Relaxed structures: CdZn2S2Se

Films of CdZn2S2Se with (10-10) faces were cut to different thicknesses. Each has the bulk's composition, and bare surfaces. Indices refer to the conventional cell of the ordered crystal (P63mc). The in-plane lattice was held at the bulk's, and all atoms relaxed.

The (10-10) surface of CdZn2S2Se (P63mc), 3.4 Å film, relaxed in HSE06:
12
Lattice="4.0017 0 0 0 19.7497 0 0 0 14.14" pbc="T T F"
Se 2.001 2.375 5.942
S 2.001 8.812 6.193
Zn 0 3.527 6.586
S 2.001 15.513 6.771
Zn 2.001 6.68 6.926
Cd 0 9.999 6.969
Cd 2.001 0.124 7.17
Zn 0 16.554 7.214
S 0 5.638 7.369
Zn 2.001 13.402 7.554
S 0 18.687 7.947
Se 0 12.25 8.198

The (10-10) surface of CdZn2S2Se (P63mc), 3.4 Å film, relaxed in PBEsol:
12
Lattice="3.9489 0 0 0 19.5652 0 0 0 14.14" pbc="T T F"
Se 1.974 2.354 5.909
S 1.974 8.726 6.187
Zn 0 3.496 6.582
S 1.974 15.362 6.758
Zn 1.974 6.617 6.93
Cd 0 9.911 6.992
Cd 1.974 0.128 7.148
Zn 0 16.4 7.21
S 0 5.58 7.382
Zn 1.974 13.279 7.558
S 0 18.508 7.953
Se 0 12.137 8.231

The (10-10) surface of CdZn2S2Se (P63mc), 3.4 Å film, relaxed in r2SCAN:
12
Lattice="3.9769 0 0 0 19.7116 0 0 0 14.14" pbc="T T F"
Se 1.988 2.385 5.955
S 1.988 8.777 6.192
Zn 0 3.527 6.603
S 1.988 15.484 6.764
Zn 1.988 6.662 6.932
Cd 0 9.98 6.979
Cd 1.988 0.124 7.161
Zn 0 16.518 7.208
S 0 5.628 7.376
Zn 1.988 13.383 7.537
S 0 18.633 7.948
Se 0 12.241 8.185

The (10-10) surface of CdZn2S2Se (P63mc), 6.8 Å film, relaxed in HSE06:
24
Lattice="4.0017 0 0 0 19.7497 0 0 0 17.5599" pbc="T T F"
S 2.001 8.747 6.123
Se 2.001 2.653 6.189
S 2.001 15.664 6.507
Cd 2.001 0.255 6.989
Zn 2.001 6.718 7.046
Zn 2.001 13.53 7.114
Cd 0 9.606 7.321
Zn 0 3.312 7.422
Zn 0 16.332 7.519
S 0 5.71 7.699
Se 0 12.313 7.713
S 0 18.721 7.715
Se 0 2.439 9.847
S 0 8.846 9.845
S 0 15.584 9.86
Zn 0 6.457 10.041
Zn 0 13.187 10.138
Cd 0 19.481 10.239
Zn 2.001 3.655 10.445
Zn 2.001 16.592 10.514
Cd 2.001 10.13 10.571
S 2.001 5.789 11.053
Se 2.001 12.527 11.371
S 2.001 18.622 11.436

The (10-10) surface of CdZn2S2Se (P63mc), 6.8 Å film, relaxed in PBEsol:
24
Lattice="3.9489 0 0 0 19.5652 0 0 0 17.5599" pbc="T T F"
S 1.974 8.669 6.136
Se 1.974 2.653 6.201
S 1.974 15.517 6.524
Cd 1.974 0.285 7.036
Zn 1.974 6.672 7.087
Zn 1.974 13.411 7.166
Cd 0 9.494 7.374
Zn 0 3.279 7.455
Zn 0 16.161 7.551
S 0 5.651 7.711
Se 0 12.182 7.737
S 0 18.527 7.707
Se 0 2.4 9.823
S 0 15.434 9.849
S 0 8.744 9.853
Zn 0 6.379 10.009
Zn 0 13.061 10.105
Cd 0 19.276 10.186
Zn 1.974 3.628 10.393
Cd 1.974 10.067 10.524
Zn 1.974 16.454 10.473
S 1.974 5.734 11.036
Se 1.974 12.436 11.359
S 1.974 18.452 11.424

The (10-10) surface of CdZn2S2Se (P63mc), 6.8 Å film, relaxed in r2SCAN:
24
Lattice="3.9769 0 0 0 19.7116 0 0 0 17.5599" pbc="T T F"
S 1.988 8.718 6.125
Se 1.988 2.675 6.203
S 1.988 15.623 6.525
Cd 1.988 0.281 7.009
Zn 1.988 6.711 7.067
Zn 1.988 13.505 7.147
Cd 0 9.572 7.35
Zn 0 3.317 7.441
Zn 0 16.29 7.533
S 0 5.7 7.703
Se 0 12.283 7.721
S 0 18.666 7.698
Se 0 2.427 9.839
S 0 8.811 9.862
S 0 15.556 9.857
Zn 0 6.435 10.027
Zn 0 13.173 10.118
Cd 0 19.428 10.21
Zn 1.988 3.65 10.413
Zn 1.988 16.567 10.493
Cd 1.988 10.136 10.551
S 1.988 5.768 11.035
Se 1.988 12.53 11.357
S 1.988 18.574 11.435

The (10-10) surface of CdZn2S2Se (P63mc), 10.3 Å film, relaxed in HSE06:
36
Lattice="4.0017 0 0 0 19.7497 0 0 0 20.9797" pbc="T T F"
S 2.001 8.778 6.098
Se 2.001 2.721 6.157
S 2.001 15.71 6.563
Cd 2.001 0.3 6.862
Zn 2.001 6.764 7.039
Zn 2.001 13.561 7.079
Cd 0 9.621 7.321
Zn 0 3.345 7.422
Zn 0 16.343 7.606
S 0 18.752 7.571
S 0 5.74 7.703
Se 0 12.334 7.658
Se 0 2.52 9.809
S 0 8.808 9.792
S 0 15.607 9.927
Zn 0 6.459 9.996
Zn 0 13.24 10.018
Cd 0 19.613 9.993
Zn 2.001 3.365 10.962
Cd 2.001 9.738 10.987
Zn 2.001 16.334 10.984
S 2.001 5.732 11.053
Se 2.001 12.394 11.171
S 2.001 18.683 11.188
Se 2.001 2.46 13.322
S 2.001 15.615 13.277
Zn 2.001 6.468 13.373
S 2.001 8.877 13.409
Zn 2.001 13.22 13.558
Cd 2.001 19.496 13.659
Zn 0 3.686 13.901
Zn 0 16.638 13.941
Cd 0 10.175 14.118
S 0 5.835 14.416
Se 0 12.596 14.823
S 0 18.653 14.882

The (10-10) surface of CdZn2S2Se (P63mc), 10.3 Å film, relaxed in PBEsol:
36
Lattice="3.9489 0 0 0 19.5652 0 0 0 20.9797" pbc="T T F"
S 1.974 8.698 6.121
Se 1.974 2.715 6.189
S 1.974 15.565 6.609
Cd 1.974 0.326 6.946
Zn 1.974 6.72 7.102
Zn 1.974 13.443 7.161
Cd 0 9.517 7.373
Zn 0 3.318 7.461
S 0 18.554 7.595
S 0 5.683 7.736
Se 0 12.201 7.703
Zn 0 16.177 7.662
Se 0 2.5 9.808
S 0 8.716 9.806
S 0 15.456 9.94
Zn 0 6.394 9.996
Zn 0 13.116 10.019
Cd 0 19.435 9.981
Zn 1.974 3.334 10.961
S 1.974 5.673 11.04
Cd 1.974 9.653 10.999
Zn 1.974 16.176 10.984
Se 1.974 12.283 11.172
S 1.974 18.498 11.174
S 1.974 15.465 13.244
Se 1.974 2.418 13.277
Zn 1.974 6.395 13.318
S 1.974 8.772 13.385
Zn 1.974 13.101 13.518
Cd 1.974 19.299 13.607
Zn 0 3.66 13.818
Zn 0 16.502 13.877
Cd 0 10.108 14.034
S 0 5.782 14.37
Se 0 12.497 14.79
S 0 18.48 14.859

The (10-10) surface of CdZn2S2Se (P63mc), 10.3 Å film, relaxed in r2SCAN:
36
Lattice="3.9769 0 0 0 19.7116 0 0 0 20.9797" pbc="T T F"
S 1.988 8.746 6.098
Se 1.988 2.739 6.18
S 1.988 15.67 6.597
Cd 1.988 0.322 6.896
Zn 1.988 6.758 7.071
Zn 1.988 13.538 7.128
Cd 0 9.595 7.34
Zn 0 3.353 7.444
Zn 0 16.305 7.634
S 0 18.696 7.57
S 0 5.731 7.718
Se 0 12.304 7.679
Se 0 2.522 9.809
S 0 8.777 9.801
S 0 15.572 9.935
Zn 0 6.443 9.996
Zn 0 13.219 10.019
Cd 0 19.58 9.98
Zn 1.988 3.363 10.961
S 1.988 5.716 11.045
Cd 1.988 9.724 11
Zn 1.988 16.299 10.983
Se 1.988 12.378 11.17
S 1.988 18.633 11.179
Se 1.988 2.448 13.301
Zn 1.988 6.449 13.346
S 1.988 15.586 13.261
S 1.988 8.84 13.41
Zn 1.988 13.209 13.536
Cd 1.988 19.45 13.639
Zn 0 3.682 13.851
Zn 0 16.614 13.909
Cd 0 10.178 14.084
S 0 5.814 14.383
Se 0 12.595 14.8
S 0 18.602 14.881
